Relaxed structures: PtNi3Ge2Si2

The amount of Cu in PtNi3Ge2Si2 was varied, by putting it in place of one Ni atom (site 6 of 6) in cells of 32 and 16 atoms. In each cell the atoms and the lattice relaxed.

PtNi3Ge2Si2 (Pm), relaxed in r2SCAN+rVV10 (our DFT code):
{"group": "Pm", "cell": {"a": 5.318, "b": 3.438, "c": 11.644, "beta": 90.13}, "sites": [["Ge", "1a", 0.6678, 0, 0.9621], ["Ge", "1a", 0.6976, 0, 0.465], ["Ge", "1b", 0.305, 0.5, 0.5511], ["Ge", "1b", 0.822, 0.5, 0.2011], ["Ni", "1a", 0.0044, 0, 0.6051], ["Ni", "1a", 0.0148, 0, 0.0948], ["Ni", "1a", 0.4898, 0, 0.1518], ["Ni", "1a", 0.5149, 0, 0.6591], ["Ni", "1b", 0.4971, 0.5, 0.8397], ["Ni", "1b", 0.9975, 0.5, 0.4027], ["Pt", "1b", 0.0085, 0.5, 0.902], ["Pt", "1b", 0.4844, 0.5, 0.3412], ["Si", "1a", 0.1698, 0, 0.2865], ["Si", "1a", 0.1953, 0, 0.7848], ["Si", "1b", 0.3195, 0.5, 0.0469], ["Si", "1b", 0.8116, 0.5, 0.7061]]}

PtNi3Ge2Si2 (Pm), relaxed in PBE (CP2K):
{"group": "Pm", "cell": {"a": 5.394, "b": 3.487, "c": 11.814, "beta": 90.2}, "sites": [["Ge", "1a", 0.669, 0, 0.9614], ["Ge", "1a", 0.6987, 0, 0.4644], ["Ge", "1b", 0.3026, 0.5, 0.5517], ["Ge", "1b", 0.8207, 0.5, 0.1998], ["Ni", "1a", 0.0021, 0, 0.6074], ["Ni", "1a", 0.0179, 0, 0.0942], ["Ni", "1a", 0.4889, 0, 0.1514], ["Ni", "1a", 0.5158, 0, 0.66], ["Ni", "1b", 0.4961, 0.5, 0.8395], ["Ni", "1b", 0.9984, 0.5, 0.401], ["Pt", "1b", 0.01, 0.5, 0.9016], ["Pt", "1b", 0.4832, 0.5, 0.3405], ["Si", "1a", 0.1724, 0, 0.2864], ["Si", "1a", 0.1968, 0, 0.7858], ["Si", "1b", 0.3175, 0.5, 0.0478], ["Si", "1b", 0.8099, 0.5, 0.707]]}

Cu substituting for Ni (site 6 of 6) in PtNi3Ge2Si2 (Pm), 8.33% Cu, relaxed in PBEsol (our DFT code):
32
Lattice="-3.4691 0.0171 -5.3101 -3.4691 -0.0171 5.3101 -3.4691 11.6049 -0.0079" pbc="T T T"
Ge -5.204 6.491 -3.681
Pt -5.204 3.949 -2.795
Ni -3.471 1.768 -2.692
Ni -5.204 9.747 -2.684
Ni -6.951 7.675 -2.568
Ge -6.941 11.144 -1.773
Ge -6.885 5.407 -1.642
Ge -3.523 5.407 -1.642
Ge -5.204 2.311 -0.966
Ge -1.735 2.263 -0.963
Si -8.673 8.187 -1.001
Si -5.204 8.197 -1.003
Ni -5.204 4.675 -0.01
Cu -1.735 4.714 -0.038
Ni -6.931 7.026 0.02
Ni -3.476 7.026 0.02
Pt -8.673 10.467 0.036
Pt -5.204 10.48 0.03
Ni -6.934 1.081 0.09
Ni -3.474 1.081 0.09
Si -6.887 3.297 0.914
Si -3.52 3.297 0.914
Si -6.933 9.125 1.037
Si -3.474 9.125 1.037
Ge -5.204 6.408 1.615
Si -1.735 0.549 1.702
Si -5.204 0.559 1.695
Ni -3.467 1.751 2.618
Pt -5.204 3.958 2.61
Ni -5.204 9.727 2.624
Ni -6.926 7.658 2.742
Ge -6.936 11.127 3.537

Cu substituting for Ni (site 6 of 6) in PtNi3Ge2Si2 (Pm), 8.33% Cu, relaxed in r2SCAN+rVV10 (our DFT code):
32
Lattice="-3.4614 0.0175 -5.3062 -3.4614 -0.0175 5.3062 -3.4614 11.6758 -0.0085" pbc="T T T"
Ge -5.192 6.514 -3.684
Pt -5.192 3.987 -2.777
Ni -3.464 1.768 -2.695
Ni -5.192 9.818 -2.675
Ni -6.937 7.714 -2.58
Ge -6.925 11.225 -1.767
Ge -6.873 5.452 -1.635
Ge -3.511 5.452 -1.635
Ge -5.192 2.339 -0.962
Ge -1.731 2.297 -0.961
Si -8.653 8.251 -1.006
Si -5.192 8.259 -1.008
Ni -5.192 4.683 -0.009
Cu -1.731 4.723 -0.032
Ni -6.917 7.086 0.011
Ni -3.467 7.086 0.011
Pt -8.653 10.524 0.043
Pt -5.192 10.537 0.036
Ni -6.92 1.097 0.084
Ni -3.464 1.097 0.084
Si -6.874 3.302 0.921
Si -3.51 3.302 0.921
Si -6.918 9.174 1.034
Si -3.466 9.174 1.034
Ge -5.192 6.431 1.6
Si -5.192 0.546 1.695
Si -1.731 0.533 1.704
Ni -3.459 1.75 2.611
Pt -5.192 3.993 2.611
Ni -5.192 9.797 2.629
Ni -6.909 7.696 2.726
Ge -6.92 11.208 3.539

Cu substituting for Ni (site 6 of 6) in PtNi3Ge2Si2 (Pm), 16.7% Cu, relaxed in PBEsol (our DFT code):
16
Lattice="3.503 0 0 0 0.0255 -5.2688 0 11.6691 -0.0259" pbc="T T T"
Ni 0 7.123 -5.267
Pt 1.751 10.558 -5.253
Ni 0 1.096 -5.174
Si 0 3.298 -4.346
Si 0 9.221 -4.258
Ge 1.751 6.538 -3.685
Si 1.751 0.583 -3.582
Ni 0 1.766 -2.655
Pt 1.751 3.995 -2.716
Ni 1.751 9.808 -2.679
Ni 0 7.733 -2.568
Ge 0 11.194 -1.775
Ge 0 5.463 -1.663
Ge 1.751 2.263 -0.962
Si 1.751 8.246 -1.008
Cu 1.751 4.698 -0.034

Cu substituting for Ni (site 6 of 6) in PtNi3Ge2Si2 (Pm), 16.7% Cu, relaxed in r2SCAN+rVV10 (our DFT code):
16
Lattice="3.4927 0 0 0 0.026 -5.2683 0 11.746 -0.0266" pbc="T T T"
Ni 0 7.189 -5.275
Ni 0 1.114 -5.18
Pt 1.746 10.62 -5.247
Si 0 3.304 -4.337
Si 0 9.273 -4.26
Ge 1.746 6.563 -3.697
Si 1.746 0.567 -3.58
Ni 0 1.765 -2.66
Pt 1.746 4.036 -2.708
Ni 1.746 9.885 -2.672
Ni 0 7.776 -2.582
Ge 0 11.282 -1.769
Ge 0 5.512 -1.656
Ge 1.746 2.298 -0.962
Si 1.746 8.314 -1.014
Cu 1.746 4.704 -0.03

Cu substituting for Ni (site 6 of 6) in PtNi3Ge2Si2 (Pm), 16.7% Cu, relaxed in PBE (CP2K):
16
Lattice="3.5363 0 0 0 0.0307 -5.3501 0 11.9339 -0.0364" pbc="T T T"
Pt 1.768 10.787 -5.327
Ni 0 1.129 -5.247
Si 0 3.359 -4.389
Si 0 9.435 -4.325
Ge 1.768 6.681 -3.772
Si 1.768 0.583 -3.645
Pt 1.768 4.09 -2.759
Ni 0 1.788 -2.709
Ni 1.768 10.041 -2.726
Ni 0 7.916 -2.624
Ge 0 11.456 -1.798
Ge 0 5.599 -1.684
Ge 1.768 2.321 -0.987
Si 1.768 8.461 -1.045
Cu 1.768 4.767 -0.03
Ni 0 7.305 -0.025
